Relaxed structures: Ni3Ge4

In Ni3Ge4, every Ni atom was replaced by Ru or Pd. Each began in the structure of Ni3Ge4, and the atoms and the lattice relaxed within its symmetry.

Ni3Ge4 (C2/m), relaxed in PBEsol (GPAW):
{"group": "C2/m", "cell": {"a": 11.145, "b": 3.725, "c": 4.82, "beta": 103.67}, "sites": [["Ge", "4i", 0.0668, 0.5, 0.3208], ["Ge", "4i", 0.1757, 0, 0.8172], ["Ni", "2a", 0, 0, 0], ["Ni", "4i", 0.2131, 0, 0.3313]]}

Ru3Ge4 (C2/m), relaxed in PBEsol (GPAW):
{"group": "C2/m", "cell": {"a": 11.765, "b": 3.938, "c": 5.024, "beta": 104.99}, "sites": [["Ge", "4i", 0.0577, 0.5, 0.3188], ["Ge", "4i", 0.1771, 0, 0.8325], ["Ru", "2a", 0, 0, 0], ["Ru", "4i", 0.2176, 0, 0.35]]}

Pd3Ge4 (C2/m), relaxed in PBEsol (GPAW):
{"group": "C2/m", "cell": {"a": 12.221, "b": 3.726, "c": 5.21, "beta": 97.32}, "sites": [["Ge", "4i", 0.0552, 0.5, 0.3172], ["Ge", "4i", 0.1805, 0, 0.8249], ["Pd", "2a", 0, 0, 0], ["Pd", "4i", 0.1989, 0, 0.3305]]}

Ru3Ge4 (C2/m), held on the lattice of Ni3Ge4, relaxed in r2SCAN (VASP):
{"group": "C2/m", "cell": {"a": 11.203, "b": 3.73, "c": 4.825, "beta": 103.08}, "sites": [["Ge", "4i", 0.057, 0.5, 0.3233], ["Ge", "4i", 0.178, 0, 0.8274], ["Ru", "2a", 0, 0, 0], ["Ru", "4i", 0.2146, 0, 0.341]]}

Ru3Ge4 (C2/m), held on the lattice of Ni3Ge4, relaxed in PBEsol (GPAW):
{"group": "C2/m", "cell": {"a": 11.145, "b": 3.725, "c": 4.82, "beta": 103.66}, "sites": [["Ge", "4i", 0.0573, 0.5, 0.323], ["Ge", "4i", 0.1766, 0, 0.8233], ["Ru", "2a", 0, 0, 0], ["Ru", "4i", 0.2151, 0, 0.3395]]}
